Relaxed structures: Sn3Se3S

One point defect at a time was put into a sheet of Sn3Se3S: Se-on-Sn antisite (next to 2 S and 2 Se); Sn vacancy (next to 1 S and 3 Se); Sn-on-Se antisite (2-fold site). The perfect cell has 28 atoms. Its lattice was held, and the atoms relaxed.

A sheet of Sn3Se3S, relaxed in PBEsol:
28
Lattice="3.8421 10.8711 0 -7.6843 0 0 0 0 21.0461" pbc="T T F"
Sn -4.803 2.857 6.912
Sn -0.961 2.857 6.912
Se -0.961 10.686 7.339
Se 2.882 10.686 7.339
Se -4.803 5.697 7.653
Se -0.961 5.697 7.653
S -6.724 2.701 8.67
S -2.882 2.701 8.67
Sn -6.724 0.133 9.119
Sn -2.882 0.133 9.119
Sn -2.882 5.468 9.484
Sn 0.961 5.468 9.484
Se -2.882 8.43 10.003
Se 0.961 8.43 10.003
Se -4.803 0.654 11.043
Se -0.961 0.654 11.043
Sn -4.803 3.617 11.562
Sn -0.961 3.617 11.562
Sn -0.961 8.952 11.927
Sn 2.882 8.952 11.927
S -4.803 6.384 12.376
S -0.961 6.384 12.376
Se -2.882 3.387 13.393
Se 0.961 3.387 13.393
Se -2.882 9.27 13.707
Se 0.961 9.27 13.707
Sn -2.882 6.228 14.134
Sn 0.961 6.228 14.134

A neutral Se-on-Sn antisite (next to 2 S and 2 Se) in a sheet of Sn3Se3S, 28-atom cell, relaxed in PBEsol:
28
Lattice="3.8421 10.8711 0 -7.6843 0 0 0 0 21.0461" pbc="T T F"
Sn -4.78 2.825 6.927
Sn -1.012 2.847 6.966
Se -4.996 5.664 7.45
Se -0.985 10.643 7.412
Se 2.835 10.736 7.369
Se -1.078 5.726 7.706
S -6.716 2.703 8.67
S -2.892 2.712 8.77
Sn -2.914 0.142 9.182
Sn -6.763 0.15 9.154
Sn -3.128 5.538 9.383
Sn 0.907 5.494 9.442
Se 1.026 8.421 10.027
Se -2.887 8.467 9.978
Se -4.815 0.608 11.13
Se -0.955 0.679 11.112
Sn -4.742 3.563 11.557
Sn -0.849 3.716 11.631
S -1.411 6.338 11.937
Sn 2.963 8.993 11.921
Sn -0.923 8.848 11.953
S -4.687 6.343 12.457
Se -2.827 3.33 13.385
Se 1.062 3.682 13.545
Se -2.849 9.224 13.745
Se 1.23 6.272 13.81
Se 1.041 8.993 13.771
Sn -2.706 6.166 14.12

A neutral Sn vacancy (next to 1 S and 3 Se) in a sheet of Sn3Se3S, 28-atom cell, relaxed in PBEsol:
27
Lattice="3.8421 10.8711 0 -7.6843 0 0 0 0 21.0461" pbc="T T F"
Sn -0.961 3.02 7.064
Sn -4.803 3.091 7.05
Se -0.961 10.747 7.249
Se 2.882 10.808 7.429
Se -4.803 5.837 7.647
Se -0.961 5.822 7.728
S -2.886 2.801 8.827
S 0.965 2.801 8.827
Sn -6.619 0.221 9.085
Sn -2.986 0.221 9.085
Sn -2.912 5.61 9.556
Sn 0.991 5.61 9.556
Se -2.922 8.492 9.93
Se 1.001 8.492 9.93
Se -4.803 0.642 11.049
Se -0.961 0.588 11.06
Sn -0.961 8.904 11.82
Sn 2.882 8.792 11.942
S -0.961 6.304 12.143
S -4.803 6.277 12.253
Sn -0.961 2.698 12.554
Se -6.387 3.419 12.998
Se -3.219 3.419 12.998
Se -2.853 9.217 13.653
Se 0.932 9.217 13.653
Sn -2.826 6.166 13.958
Sn 0.905 6.166 13.958

A neutral Sn-on-Se antisite (2-fold site) in a sheet of Sn3Se3S, 28-atom cell, relaxed in PBEsol:
28
Lattice="3.8421 10.8711 0 -7.6843 0 0 0 0 21.0461" pbc="T T F"
Sn -4.787 2.833 6.884
Sn -0.976 2.833 6.884
Se -0.982 10.709 7.363
Se 2.903 10.709 7.363
Se -4.775 5.732 7.589
Se -0.988 5.732 7.589
S 0.961 2.76 8.621
S -2.882 2.682 8.666
Sn -2.882 0.117 9.134
Sn -6.724 0.203 9.16
Sn -2.882 5.496 9.428
Sn 0.961 5.582 9.396
Se 0.961 8.449 9.979
Se -2.882 8.525 10.155
Se -4.831 0.731 11.063
Se -0.932 0.731 11.063
Sn -4.791 3.599 11.46
Sn -0.972 3.599 11.46
Sn -0.949 8.989 12.035
Sn 2.87 8.989 12.035
S -4.696 6.31 12.201
S -1.068 6.31 12.201
Se -2.882 3.241 13.247
Se 0.961 3.522 13.498
Sn 0.961 6.147 13.687
Se -2.882 9.056 14.035
Sn -2.882 6.22 14.109
Sn 0.961 9.121 14.339
